Computed properties of NbSi5C6 (P-4m2)

This crystal was modelled from SnSi5C6 (P-4m2; itself made from SiC by substitution) by replacing Sn by Nb.

Method
We optimised the atoms and lattice with plane-wave r2SCAN in VASP, keeping the symmetry. For comparison we relaxed it with PBEsol (VASP) and the machine-learned potential PET-MAD-S 1.6.

Computing times, on virtual CPUs of a shared Intel Xeon server
Method | k-points | One run
r2SCAN (VASP) | 10×10×2 | 3.8 min on 1 CPU
PBEsol (VASP) | 10×10×2 | 1.7 min on 1 CPU
SCAN (VASP) | 10×10×2 | 6 min on 1 CPU
HLE17 (VASP) | 10×10×2 | 17 min on 1 CPU
PET-MAD-S 1.6 | n/a | under 1 s on 1 CPU
One run is the wall time to compute the 12-atom cell from scratch, at fixed geometry with those k-points, plus any analysis of its bands, orbitals and charges, which differs between methods.

The formation energy's elemental references include diamond-cubic C. The density of states is a broadened average over interpolated bands, and can be 20% or more from the value at the Fermi level itself.

Structure
The crystal is tetragonal (P-4m2). Its primitive cell in POSCAR format:
NbSi5C6
1.0
3.1161 0 0
0 3.1161 0
0 0 13.5751
C Si Nb
6 5 1
Direct
0.5 0 0.9204
0 0.5 0.0796
0.5 0 0.2387
0 0.5 0.3986
0.5 0 0.6014
0 0.5 0.7613
0.5 0.5 0.1589
0 0 0.3193
0 0 0.6807
0.5 0.5 0.8411
0 0 0
0.5 0.5 0.5

Properties
Formation energy (eV/atom): r2SCAN gives −0.171, PBEsol gives −0.083, PET-MAD-S 1.6 gives −0.194
Volume per atom (Å³): r2SCAN gives 10.98, PBEsol gives 10.96, PET-MAD-S 1.6 gives 10.97
Bulk modulus (GPa): r2SCAN gives 217, PBEsol gives 214, PET-MAD-S 1.6 gives 195
Density of states within 0.4 eV of E_F (states/eV per atom): r2SCAN gives 0.24, PBEsol gives 0.23
Shear modulus (GPa): r2SCAN gives 128, PBEsol gives 116, PET-MAD-S 1.6 gives 116
Debye temperature from elasticity (K): r2SCAN gives 858, PBEsol gives 819, PET-MAD-S 1.6 gives 817
Highest phonon at Γ (cm⁻¹): PBEsol gives 868, PET-MAD-S 1.6 gives 879

It has no band gap in r2SCAN, and the states at the Fermi level are mainly Nb d.

Stability
At 0 K, PBEsol finds no imaginary vibration at the zone centre.